Relaxed structures: Hf2N2Se

Films of Hf2N2Se with (10-11) faces were cut to different thicknesses. Each has the bulk's composition, and bare surfaces. Indices refer to the conventional cell of the ordered crystal (P-3m1). The in-plane lattice was held at the bulk's, and all atoms relaxed.

The (10-11) surface of Hf2N2Se (P-3m1), 5.6 Å film, relaxed in r2SCAN (VASP):
10
Lattice="3.6016 0 0 -1.8008 7.3127 0 0 0 17.8386" pbc="T T F"
Hf 0 5.96 6.848
N 0 4.07 7.376
Se 1.801 1.312 7.453
N 1.801 6.074 7.718
Hf 1.801 3.881 8.42
Hf 0 0.122 9.419
N 1.801 5.242 10.121
Se 0 2.691 10.386
N 0 7.245 10.463
Hf 0 5.355 10.99

The (10-11) surface of Hf2N2Se (P-3m1), 5.6 Å film, relaxed in PBEsol (VASP):
10
Lattice="3.5834 0 0 -1.7917 7.2647 0 0 0 17.8386" pbc="T T F"
Hf 0 5.917 6.838
N 0 4.024 7.362
Se 1.792 1.3 7.478
N 1.792 6.031 7.724
Hf 1.792 3.862 8.419
Hf 0 0.115 9.42
N 1.792 5.211 10.115
Se 0 2.676 10.361
N 0 7.217 10.477
Hf 0 5.325 11.001

The (10-11) surface of Hf2N2Se (P-3m1), 8.4 Å film, relaxed in r2SCAN (VASP):
15
Lattice="3.6016 0 0 -1.8008 7.3127 0 0 0 20.6446" pbc="T T F"
Hf 0 5.95 6.76
N 0 4.096 7.402
Se 1.801 1.288 7.463
N 1.801 6.06 7.635
Hf 1.801 3.988 8.446
Hf 0 0.03 9.365
N 1.801 5.3 10.153
Se 0 2.669 10.322
N 1.801 0.037 10.492
Hf 0 5.308 11.28
Hf 1.801 1.349 12.198
N 0 6.59 13.01
N 0 1.241 13.243
Se 1.801 4.049 13.181
Hf 1.801 6.7 13.885

The (10-11) surface of Hf2N2Se (P-3m1), 8.4 Å film, relaxed in PBEsol (VASP):
15
Lattice="3.5834 0 0 -1.7917 7.2647 0 0 0 20.6446" pbc="T T F"
Hf 0 5.903 6.749
N 0 4.051 7.401
Se 1.792 1.284 7.503
N 1.792 6.026 7.638
Hf 1.792 3.963 8.451
Hf 0 0.028 9.368
N 1.792 5.261 10.149
Se 0 2.651 10.322
N 1.792 0.041 10.496
Hf 0 5.274 11.277
Hf 1.792 1.34 12.193
N 0 6.541 13.006
Se 1.792 4.018 13.142
N 0 1.251 13.243
Hf 1.792 6.664 13.895

The (10-11) surface of Hf2N2Se (P-3m1), 11.2 Å film, relaxed in r2SCAN (VASP):
20
Lattice="3.6016 0 0 -1.8008 7.3127 0 0 0 23.4505" pbc="T T F"
Hf 0 5.939 6.741
Se 1.801 1.3 7.418
N 0 4.101 7.419
N 1.801 6.065 7.617
Hf 1.801 4 8.465
Hf 0 0.068 9.308
N 1.801 5.341 10.159
Se 0 2.68 10.319
N 1.801 0.06 10.436
Hf 0 5.406 11.265
Hf 1.801 1.266 12.185
N 0 6.612 13.015
Se 1.801 3.991 13.131
N 0 1.33 13.291
Hf 1.801 6.603 14.142
Hf 0 2.672 14.985
N 0 0.607 15.833
N 1.801 2.57 16.031
Se 0 5.372 16.032
Hf 1.801 0.732 16.71

The (10-11) surface of Hf2N2Se (P-3m1), 11.2 Å film, relaxed in PBEsol (VASP):
20
Lattice="3.5834 0 0 -1.7917 7.2647 0 0 0 23.4505" pbc="T T F"
Hf 0 5.886 6.746
N 0 4.047 7.429
Se 1.792 1.291 7.458
N 1.792 6.018 7.635
Hf 1.792 3.965 8.481
Hf 0 0.062 9.32
N 1.792 5.296 10.166
Se 0 2.661 10.335
N 1.792 0.061 10.442
Hf 0 5.363 11.271
Hf 1.792 1.264 12.18
N 0 6.567 13.008
Se 1.792 3.967 13.116
N 0 1.332 13.285
Hf 1.792 6.566 14.13
Hf 0 2.663 14.969
N 0 0.61 15.816
N 1.792 2.581 16.021
Se 0 5.337 15.993
Hf 1.792 0.742 16.704
